Relaxed structures: TiNi2Si2

Superlattices of TiNi2Si2 and TiNi2Ge2 were built with (001) interfaces. Each has n planes of Si and then n of Ge, and n was varied. Indices refer to the conventional cell of the ordered crystal (I4/mmm). Each stands free: its atoms and lattice relaxed, so the two kinds of layer share one in-plane lattice. The two pure crystals are given unstrained, in the same structure.

TiNi2Si2 (I4/mmm), relaxed in PBEsol (Quantum ESPRESSO):
{"group": "I4/mmm", "cell": {"a": 3.573, "c": 9.887}, "sites": [["Ni", "4d", 0, 0.5, 0.25], ["Si", "4e", 0, 0, 0.386], ["Ti", "2a", 0, 0, 0]]}

TiNi2SiGe (I4mm), 1 + 1 superlattice, relaxed in PBEsol (Quantum ESPRESSO):
{"group": "I4mm", "cell": {"a": 3.606, "c": 10.102}, "sites": [["Ge", "2a", 0, 0, 0.3877], ["Ni", "4b", 0, 0.5, 0.2438], ["Si", "2a", 0, 0, 0.6157], ["Ti", "2a", 0, 0, 0.0089]]}

TiNi2SiGe (P4/mmm), 2 + 2 superlattice, relaxed in PBEsol (Quantum ESPRESSO):
{"group": "P4/mmm", "cell": {"a": 3.607, "c": 10.101}, "sites": [["Ge", "2g", 0, 0, 0.3833], ["Ni", "4i", 0, 0.5, 0.2406], ["Si", "2h", 0.5, 0.5, 0.1115], ["Ti", "1a", 0, 0, 0], ["Ti", "1d", 0.5, 0.5, 0.5]]}

TiNi2Ge2 (I4/mmm), relaxed in PBEsol (Quantum ESPRESSO):
{"group": "I4/mmm", "cell": {"a": 3.648, "c": 10.279}, "sites": [["Ge", "4e", 0, 0, 0.3855], ["Ni", "4d", 0, 0.5, 0.25], ["Ti", "2a", 0, 0, 0]]}
